Relaxed structures: CuMoO4

Biaxial strain was applied to CuMoO4 in the (010) plane. Positive strain is tensile. The atoms and the rest of the lattice relaxed, so that the only stress is the imposed one.

CuMoO4 (P-1), spin-polarized, not the ground state, relaxed in HSE12:
{"group": "P-1", "cell": {"a": 4.817, "b": 4.853, "c": 5.931, "alpha": 88.56, "beta": 78.88, "gamma": 86.32}, "sites": [["Cu", "2i", 0.0131, 0.245, 0.3472], ["Mo", "2i", 0.4617, 0.2603, 0.8271], ["O", "2i", 0.2341, 0.8966, 0.3765], ["O", "2i", 0.2535, 0.4337, 0.656], ["O", "2i", 0.2865, 0.9625, 0.91], ["O", "2i", 0.2926, 0.4268, 0.124]]}

CuMoO4 (P-1), -1.5% biaxial strain in the (010) plane, spin-polarized, not the ground state, relaxed in r2SCAN (doubtful: two programs disagree under PBEsol):
{"group": "P-1", "cell": {"a": 4.675, "b": 4.921, "c": 5.787, "alpha": 88.84, "beta": 80.67, "gamma": 87.06}, "sites": [["Cu", "2i", 0.0106, 0.2464, 0.3499], ["Mo", "2i", 0.4591, 0.2551, 0.8267], ["O", "2i", 0.2349, 0.903, 0.3794], ["O", "2i", 0.2456, 0.4292, 0.6432], ["O", "2i", 0.2776, 0.953, 0.9056], ["O", "2i", 0.2862, 0.4258, 0.1239]]}

CuMoO4 (P-1), -1.5% biaxial strain in the (010) plane, spin-polarized, not the ground state, relaxed in PBEsol (doubtful: two programs disagree under PBEsol):
{"group": "P-1", "cell": {"a": 4.629, "b": 4.904, "c": 5.782, "alpha": 88.19, "beta": 81.18, "gamma": 86.93}, "sites": [["Cu", "2i", 0.0094, 0.249, 0.3495], ["Mo", "2i", 0.465, 0.2535, 0.829], ["O", "2i", 0.233, 0.9052, 0.3801], ["O", "2i", 0.2456, 0.4297, 0.6435], ["O", "2i", 0.2763, 0.9495, 0.9092], ["O", "2i", 0.285, 0.4266, 0.1235]]}

CuMoO4 (P-1), -1.5% biaxial strain in the (010) plane, spin-polarized, not the ground state, relaxed in HSE12:
{"group": "P-1", "cell": {"a": 4.747, "b": 4.914, "c": 5.846, "alpha": 88.84, "beta": 78.84, "gamma": 86.27}, "sites": [["Cu", "2i", 0.013, 0.2454, 0.35], ["Mo", "2i", 0.4568, 0.2588, 0.8286], ["O", "2i", 0.2339, 0.897, 0.3759], ["O", "2i", 0.251, 0.4306, 0.652], ["O", "2i", 0.283, 0.9622, 0.9075], ["O", "2i", 0.2919, 0.426, 0.1259]]}

CuMoO4 (P-1), -1.5% biaxial strain in the (010) plane, spin-polarized, not the ground state, relaxed in HSE06:
{"group": "P-1", "cell": {"a": 4.781, "b": 4.922, "c": 5.89, "alpha": 88.54, "beta": 78.19, "gamma": 85.92}, "sites": [["Cu", "2i", 0.014, 0.2465, 0.3514], ["Mo", "2i", 0.4565, 0.2595, 0.8298], ["O", "2i", 0.234, 0.8976, 0.3765], ["O", "2i", 0.2515, 0.4326, 0.6548], ["O", "2i", 0.2835, 0.9634, 0.9105], ["O", "2i", 0.2924, 0.4264, 0.127]]}

CuMoO4 (P-1), -3% biaxial strain in the (010) plane, spin-polarized, not the ground state, relaxed in r2SCAN (doubtful: two programs disagree under PBEsol):
{"group": "P-1", "cell": {"a": 4.604, "b": 4.99, "c": 5.699, "alpha": 89.01, "beta": 80.67, "gamma": 86.94}, "sites": [["Cu", "2i", 0.0097, 0.247, 0.352], ["Mo", "2i", 0.4548, 0.2532, 0.8289], ["O", "2i", 0.234, 0.9031, 0.3785], ["O", "2i", 0.2444, 0.4269, 0.6394], ["O", "2i", 0.2746, 0.9523, 0.9027], ["O", "2i", 0.285, 0.4256, 0.1256]]}

CuMoO4 (P-1), -3% biaxial strain in the (010) plane, spin-polarized, not the ground state, relaxed in PBEsol (doubtful):
{"group": "P-1", "cell": {"a": 4.559, "b": 4.965, "c": 5.694, "alpha": 88.2, "beta": 81.18, "gamma": 86.66}, "sites": [["Cu", "2i", 0.0062, 0.2518, 0.3466], ["Mo", "2i", 0.4626, 0.2513, 0.8296], ["O", "2i", 0.2271, 0.9052, 0.3793], ["O", "2i", 0.246, 0.4271, 0.6369], ["O", "2i", 0.2733, 0.9492, 0.906], ["O", "2i", 0.2852, 0.4273, 0.125]]}

CuMoO4 (P-1), -3% biaxial strain in the (010) plane, spin-polarized, not the ground state, relaxed in HSE12:
{"group": "P-1", "cell": {"a": 4.675, "b": 4.986, "c": 5.757, "alpha": 89.09, "beta": 78.84, "gamma": 86.09}, "sites": [["Cu", "2i", 0.013, 0.2461, 0.3529], ["Mo", "2i", 0.452, 0.2569, 0.8305], ["O", "2i", 0.2326, 0.8971, 0.3744], ["O", "2i", 0.2492, 0.428, 0.648], ["O", "2i", 0.2799, 0.9622, 0.9042], ["O", "2i", 0.2912, 0.4252, 0.1278]]}

CuMoO4 (P-1), -3% biaxial strain in the (010) plane, spin-polarized, not the ground state, relaxed in HSE06:
{"group": "P-1", "cell": {"a": 4.708, "b": 4.991, "c": 5.8, "alpha": 88.83, "beta": 78.19, "gamma": 85.8}, "sites": [["Cu", "2i", 0.014, 0.247, 0.3541], ["Mo", "2i", 0.4516, 0.2576, 0.8315], ["O", "2i", 0.2332, 0.8981, 0.3754], ["O", "2i", 0.2493, 0.4297, 0.6506], ["O", "2i", 0.2803, 0.9633, 0.9073], ["O", "2i", 0.2919, 0.4258, 0.129]]}

CuMoO4 (P-1), -4.5% biaxial strain in the (010) plane, spin-polarized, not the ground state, relaxed in r2SCAN (doubtful: two programs disagree under PBEsol):
{"group": "P-1", "cell": {"a": 4.533, "b": 5.062, "c": 5.611, "alpha": 89.24, "beta": 80.67, "gamma": 86.93}, "sites": [["Cu", "2i", 0.0082, 0.2476, 0.3534], ["Mo", "2i", 0.4509, 0.2508, 0.8309], ["O", "2i", 0.2329, 0.9032, 0.3779], ["O", "2i", 0.2436, 0.4242, 0.6361], ["O", "2i", 0.272, 0.9512, 0.9], ["O", "2i", 0.2839, 0.4258, 0.1274]]}

CuMoO4 (P-1), -4.5% biaxial strain in the (010) plane, spin-polarized, not the ground state, relaxed in PBEsol (doubtful):
{"group": "P-1", "cell": {"a": 4.489, "b": 5.032, "c": 5.606, "alpha": 88.49, "beta": 81.18, "gamma": 86.63}, "sites": [["Cu", "2i", 0.0048, 0.2525, 0.348], ["Mo", "2i", 0.4584, 0.249, 0.8316], ["O", "2i", 0.2261, 0.9051, 0.3787], ["O", "2i", 0.2453, 0.4242, 0.633], ["O", "2i", 0.2707, 0.9475, 0.9028], ["O", "2i", 0.2835, 0.4287, 0.1264]]}

CuMoO4 (P-1), -4.5% biaxial strain in the (010) plane, spin-polarized, not the ground state, relaxed in HSE12:
{"group": "P-1", "cell": {"a": 4.603, "b": 5.06, "c": 5.668, "alpha": 89.37, "beta": 78.84, "gamma": 85.98}, "sites": [["Cu", "2i", 0.0121, 0.2465, 0.3547], ["Mo", "2i", 0.4476, 0.2546, 0.8324], ["O", "2i", 0.2313, 0.8975, 0.373], ["O", "2i", 0.2478, 0.4254, 0.6447], ["O", "2i", 0.277, 0.9618, 0.9012], ["O", "2i", 0.2908, 0.4248, 0.13]]}

CuMoO4 (P-1), -4.5% biaxial strain in the (010) plane, spin-polarized, not the ground state, relaxed in HSE06:
{"group": "P-1", "cell": {"a": 4.636, "b": 5.068, "c": 5.711, "alpha": 89.11, "beta": 78.2, "gamma": 85.65}, "sites": [["Cu", "2i", 0.0135, 0.2474, 0.3564], ["Mo", "2i", 0.4469, 0.2555, 0.8333], ["O", "2i", 0.2315, 0.8982, 0.3737], ["O", "2i", 0.2478, 0.4272, 0.6469], ["O", "2i", 0.2772, 0.9634, 0.9034], ["O", "2i", 0.2916, 0.4248, 0.1311]]}

CuMoO4 (P-1), -4.5% biaxial strain in the (010) plane, other dimensions held, spin-polarized, not the ground state, relaxed in r2SCAN (doubtful: two programs disagree under PBEsol):
{"group": "P-1", "cell": {"a": 4.533, "b": 4.857, "c": 5.611, "alpha": 88.7, "beta": 80.67, "gamma": 87.22}, "sites": [["Cu", "2i", 0.0029, 0.2463, 0.3474], ["Mo", "2i", 0.4555, 0.2517, 0.827], ["O", "2i", 0.2377, 0.9109, 0.3823], ["O", "2i", 0.2439, 0.4237, 0.631], ["O", "2i", 0.2701, 0.9421, 0.9066], ["O", "2i", 0.2782, 0.4316, 0.1234]]}

CuMoO4 (P-1), -4.5% biaxial strain in the (010) plane, other dimensions held, spin-polarized, not the ground state, relaxed in PBEsol (doubtful):
{"group": "P-1", "cell": {"a": 4.489, "b": 4.843, "c": 5.606, "alpha": 88.05, "beta": 81.18, "gamma": 87.12}, "sites": [["Cu", "2i", 0.0009, 0.7497, 0.6575], ["Mo", "2i", 0.4623, 0.2501, 0.8276], ["O", "2i", 0.2307, 0.9112, 0.3827], ["O", "2i", 0.2451, 0.4232, 0.6282], ["O", "2i", 0.2676, 0.9395, 0.9082], ["O", "2i", 0.2784, 0.4312, 0.1231]]}

CuMoO4 (P-1), -4.5% biaxial strain in the (010) plane, other dimensions held, spin-polarized, not the ground state, relaxed in HSE12:
{"group": "P-1", "cell": {"a": 4.603, "b": 4.85, "c": 5.668, "alpha": 88.61, "beta": 78.83, "gamma": 86.45}, "sites": [["Cu", "2i", 0.0059, 0.2463, 0.3485], ["Mo", "2i", 0.4525, 0.2543, 0.8292], ["O", "2i", 0.237, 0.9052, 0.3783], ["O", "2i", 0.2489, 0.4233, 0.6396], ["O", "2i", 0.2759, 0.9498, 0.9098], ["O", "2i", 0.2844, 0.4323, 0.1257]]}

CuMoO4 (P-1), -4.5% biaxial strain in the (010) plane, other dimensions held, spin-polarized, not the ground state, relaxed in HSE06:
{"group": "P-1", "cell": {"a": 4.636, "b": 4.86, "c": 5.71, "alpha": 88.28, "beta": 78.18, "gamma": 86.06}, "sites": [["Cu", "2i", 0.0078, 0.2476, 0.3508], ["Mo", "2i", 0.4518, 0.2549, 0.8305], ["O", "2i", 0.2377, 0.9059, 0.3791], ["O", "2i", 0.2489, 0.4247, 0.642], ["O", "2i", 0.2763, 0.9512, 0.9126], ["O", "2i", 0.2852, 0.4326, 0.1269]]}
